Relaxed structures: Ni2InSb

A uniaxial stress strained Ni2InSb along [001]. Positive strain is tensile. Indices refer to the conventional cell of the ordered crystal (Pmma). The atoms and the rest of the lattice relaxed, so that the only stress is the imposed one.

Ni2InSb (Pmma), -2% uniaxial strain along [001], relaxed in PBE (VASP):
{"group": "Pmma", "cell": {"a": 5.15, "b": 4.028, "c": 6.749}, "sites": [["In", "2e", 0.25, 0, 0.6603], ["Ni", "2a", 0, 0, 0], ["Ni", "2d", 0, 0.5, 0.5], ["Sb", "2f", 0.25, 0.5, 0.1677]]}

Ni2InSb (Pmma), -1% uniaxial strain along [001], relaxed in PBE (VASP):
{"group": "Pmma", "cell": {"a": 5.131, "b": 4.015, "c": 6.818}, "sites": [["In", "2e", 0.25, 0, 0.6624], ["Ni", "2a", 0, 0, 0], ["Ni", "2d", 0, 0.5, 0.5], ["Sb", "2f", 0.25, 0.5, 0.1692]]}

Ni2InSb (Pmma), +1% uniaxial strain along [001], relaxed in PBE (VASP):
{"group": "Pmma", "cell": {"a": 5.097, "b": 3.987, "c": 6.956}, "sites": [["In", "2e", 0.25, 0, 0.6661], ["Ni", "2a", 0, 0, 0], ["Ni", "2d", 0, 0.5, 0.5], ["Sb", "2f", 0.25, 0.5, 0.1719]]}

Ni2InSb (Pmma), +2% uniaxial strain along [001], relaxed in PBE (VASP):
{"group": "Pmma", "cell": {"a": 5.083, "b": 3.973, "c": 7.025}, "sites": [["In", "2e", 0.25, 0, 0.6679], ["Ni", "2a", 0, 0, 0], ["Ni", "2d", 0, 0.5, 0.5], ["Sb", "2f", 0.25, 0.5, 0.1731]]}

Ni2InSb (Pmma), +2% uniaxial strain along [001], other dimensions held, relaxed in PBE (VASP):
{"group": "Pmma", "cell": {"a": 5.113, "b": 4.001, "c": 7.025}, "sites": [["In", "2e", 0.25, 0, 0.667], ["Ni", "2a", 0, 0, 0], ["Ni", "2d", 0, 0.5, 0.5], ["Sb", "2f", 0.25, 0.5, 0.1725]]}
